Relaxed structures: MgRhZn

In MgRhZn, one Mg atom in 9 was replaced by Li, Ag or Cd. All runs used one cell of 27 atoms, in which the atoms and the lattice relaxed.

MgRhZn (I4mm), relaxed in PBEsol:
{"group": "I4mm", "cell": {"a": 3.116, "c": 9.12}, "sites": [["Mg", "2a", 0, 0, 0.9987], ["Rh", "2a", 0, 0, 0.6678], ["Zn", "2a", 0, 0, 0.3088]]}

MgRhZn (I4mm), relaxed in r2SCAN+SOC:
{"group": "I4mm", "cell": {"a": 3.133, "c": 9.108}, "sites": [["Mg", "2a", 0, 0, 0.9992], ["Rh", "2a", 0, 0, 0.6673], ["Zn", "2a", 0, 0, 0.3088]]}

Li substituting for Mg in MgRhZn (I4mm), 1 in 9, relaxed in r2SCAN:
{"group": "I4mm", "cell": {"a": 9.42, "c": 8.958}, "sites": [["Li", "2a", 0, 0, 0.0064], ["Mg", "8c", 0.1694, 0.1694, 0.494], ["Mg", "8d", 0, 0.3293, 0.0014], ["Rh", "2a", 0, 0, 0.6515], ["Rh", "8c", 0.1686, 0.1686, 0.1731], ["Rh", "8d", 0, 0.3315, 0.665], ["Zn", "2a", 0, 0, 0.3051], ["Zn", "8c", 0.1595, 0.1595, 0.8091], ["Zn", "8d", 0, 0.3378, 0.311]]}

Li substituting for Mg in MgRhZn (I4mm), 1 in 9, relaxed in PBEsol:
{"group": "I4mm", "cell": {"a": 9.381, "c": 8.939}, "sites": [["Li", "2a", 0, 0, 0.0063], ["Mg", "8c", 0.1695, 0.1695, 0.4932], ["Mg", "8d", 0, 0.3289, 0.0009], ["Rh", "2a", 0, 0, 0.6509], ["Rh", "8c", 0.1688, 0.1688, 0.1737], ["Rh", "8d", 0, 0.3314, 0.6652], ["Zn", "2a", 0, 0, 0.3057], ["Zn", "8c", 0.1589, 0.1589, 0.8096], ["Zn", "8d", 0, 0.338, 0.3112]]}

Li substituting for Mg in MgRhZn (I4mm), 1 in 9, relaxed in r2SCAN+SOC:
{"group": "I4mm", "cell": {"a": 9.42, "c": 8.958}, "sites": [["Li", "2a", 0, 0, 0.0063], ["Mg", "8c", 0.1694, 0.1694, 0.494], ["Mg", "8d", 0, 0.3293, 0.0013], ["Rh", "2a", 0, 0, 0.6516], ["Rh", "8c", 0.1686, 0.1686, 0.1731], ["Rh", "8d", 0, 0.3315, 0.6651], ["Zn", "2a", 0, 0, 0.3051], ["Zn", "8c", 0.1595, 0.1595, 0.8092], ["Zn", "8d", 0, 0.3377, 0.311]]}

Ag substituting for Mg in MgRhZn (I4mm), 1 in 9, relaxed in r2SCAN:
{"group": "I4mm", "cell": {"a": 9.397, "c": 9.081}, "sites": [["Ag", "2a", 0, 0, 0.9931], ["Mg", "8c", 0.1733, 0.1733, 0.4923], ["Mg", "8d", 0, 0.3217, 0.0056], ["Rh", "2a", 0, 0, 0.6357], ["Rh", "8c", 0.1693, 0.1693, 0.1847], ["Rh", "8d", 0, 0.3332, 0.6598], ["Zn", "2a", 0, 0, 0.3171], ["Zn", "8c", 0.1559, 0.1559, 0.8007], ["Zn", "8d", 0, 0.3443, 0.3148]]}

Ag substituting for Mg in MgRhZn (I4mm), 1 in 9, relaxed in PBEsol:
{"group": "I4mm", "cell": {"a": 9.347, "c": 9.08}, "sites": [["Ag", "2a", 0, 0, 0.9945], ["Mg", "8c", 0.174, 0.174, 0.4917], ["Mg", "8d", 0, 0.3205, 0.0051], ["Rh", "2a", 0, 0, 0.6341], ["Rh", "8c", 0.1691, 0.1691, 0.1856], ["Rh", "8d", 0, 0.3335, 0.6594], ["Zn", "2a", 0, 0, 0.3194], ["Zn", "8c", 0.1551, 0.1551, 0.8002], ["Zn", "8d", 0, 0.3448, 0.3154]]}

Ag substituting for Mg in MgRhZn (I4mm), 1 in 9, relaxed in r2SCAN+SOC:
{"group": "I4mm", "cell": {"a": 9.398, "c": 9.082}, "sites": [["Ag", "2a", 0, 0, 0.993], ["Mg", "8c", 0.1733, 0.1733, 0.4923], ["Mg", "8d", 0, 0.3217, 0.0055], ["Rh", "2a", 0, 0, 0.6358], ["Rh", "8c", 0.1693, 0.1693, 0.1847], ["Rh", "8d", 0, 0.3332, 0.6598], ["Zn", "2a", 0, 0, 0.3171], ["Zn", "8c", 0.156, 0.156, 0.8007], ["Zn", "8d", 0, 0.3443, 0.3149]]}

Cd substituting for Mg in MgRhZn (I4mm), 1 in 9, relaxed in r2SCAN:
{"group": "I4mm", "cell": {"a": 9.372, "c": 9.223}, "sites": [["Cd", "2a", 0, 0, 0.0017], ["Mg", "8c", 0.1733, 0.1733, 0.4933], ["Mg", "8d", 0, 0.3254, 0.0048], ["Rh", "2a", 0, 0, 0.6392], ["Rh", "8c", 0.1678, 0.1678, 0.1834], ["Rh", "8d", 0, 0.3335, 0.6601], ["Zn", "2a", 0, 0, 0.3242], ["Zn", "8c", 0.1583, 0.1583, 0.7983], ["Zn", "8d", 0, 0.3432, 0.3132]]}

Cd substituting for Mg in MgRhZn (I4mm), 1 in 9, relaxed in PBEsol:
{"group": "I4mm", "cell": {"a": 9.325, "c": 9.213}, "sites": [["Cd", "2a", 0, 0, 0.003], ["Mg", "8c", 0.174, 0.174, 0.4925], ["Mg", "8d", 0, 0.3244, 0.0044], ["Rh", "2a", 0, 0, 0.6371], ["Rh", "8c", 0.1678, 0.1678, 0.1845], ["Rh", "8d", 0, 0.3337, 0.6598], ["Zn", "2a", 0, 0, 0.3259], ["Zn", "8c", 0.1572, 0.1572, 0.7981], ["Zn", "8d", 0, 0.3437, 0.3138]]}

Cd substituting for Mg in MgRhZn (I4mm), 1 in 9, relaxed in r2SCAN+SOC:
{"group": "I4mm", "cell": {"a": 9.372, "c": 9.221}, "sites": [["Cd", "2a", 0, 0, 0.0015], ["Mg", "8c", 0.1732, 0.1732, 0.4934], ["Mg", "8d", 0, 0.3254, 0.0047], ["Rh", "2a", 0, 0, 0.6396], ["Rh", "8c", 0.1678, 0.1678, 0.1833], ["Rh", "8d", 0, 0.3335, 0.6602], ["Zn", "2a", 0, 0, 0.324], ["Zn", "8c", 0.1584, 0.1584, 0.7985], ["Zn", "8d", 0, 0.343, 0.3131]]}
